Hg3Mg3Se5S (P31m)

Hg3Mg3Se5S was built from HgZnS2 (P3m1; itself made from ZnS by substitution) by replacing Zn by Mg, then replacing 83.3% of the S by Se in an ordered pattern.

Method
VASP relaxed the cell in PBEsol, with PBE PAW potentials (Mg, S, Se, Hg), a 450 eV cutoff, Gaussian smearing of 0.02 eV. That geometry also served for the hybrid HSE06@PBE (GPAW). A copy was also relaxed with the machine-learned potential MACE-MPA-0.

Computing times, on virtual CPUs of a shared server
Method | k-points | One run
PBEsol (VASP) | 4×4×4 | not given
r2SCAN (VASP) | 4×4×4 | not given
HSE06@PBE (GPAW) | 2×3×3 | 4.6 min on 4 CPUs
MACE-MPA-0 | n/a | under 1 s on 1 CPU
One run is the wall time to compute the 12-atom cell from scratch, at fixed geometry with those k-points, plus any analysis of its bands, orbitals and charges, which differs between methods.

Spin-orbit coupling is left out of the properties listed below, though the crystal holds Hg. The formation energy's elemental references include the S8 molecule.

Structure
data_Hg3Mg3Se5S
_symmetry_space_group_name_H-M 'P31m'
_symmetry_Int_Tables_number 157
_cell_length_a 7.379
_cell_length_b 7.379
_cell_length_c 6.861
_cell_angle_alpha 90
_cell_angle_beta 90
_cell_angle_gamma 120
loop_
_atom_site_label
_atom_site_fract_x
_atom_site_fract_y
_atom_site_fract_z
Se1 0.3333 0.6667 0.6329
S1 0 0 0.6311
Se2 0 0.3297 0.1137
Mg1 0.3333 0.6667 0.01
Mg2 0 0 0.9891
Hg1 0 0.3238 0.501

Properties
Property | Method and value
Band gap (eV) | PBEsol gives 0.35, HSE06@PBE gives 1.22
Formation energy (eV/atom) | PBEsol gives −0.701, MACE-MPA-0 gives −0.732
Volume per atom (Å³) | PBEsol gives 26.96, MACE-MPA-0 gives 28.41
Bulk modulus (GPa) | MACE-MPA-0 gives 44

In PBEsol the gap is direct in this ordered cell; the valence edge is mainly Se p, Hg d and S p.

Stability
At 0 K, MACE-MPA-0 finds no imaginary vibration in a supercell of 24 atoms. Its PBEsol energy of mixing from HgMgS2 and HgMgSe2 in the P3m1 structure is +8 meV/atom.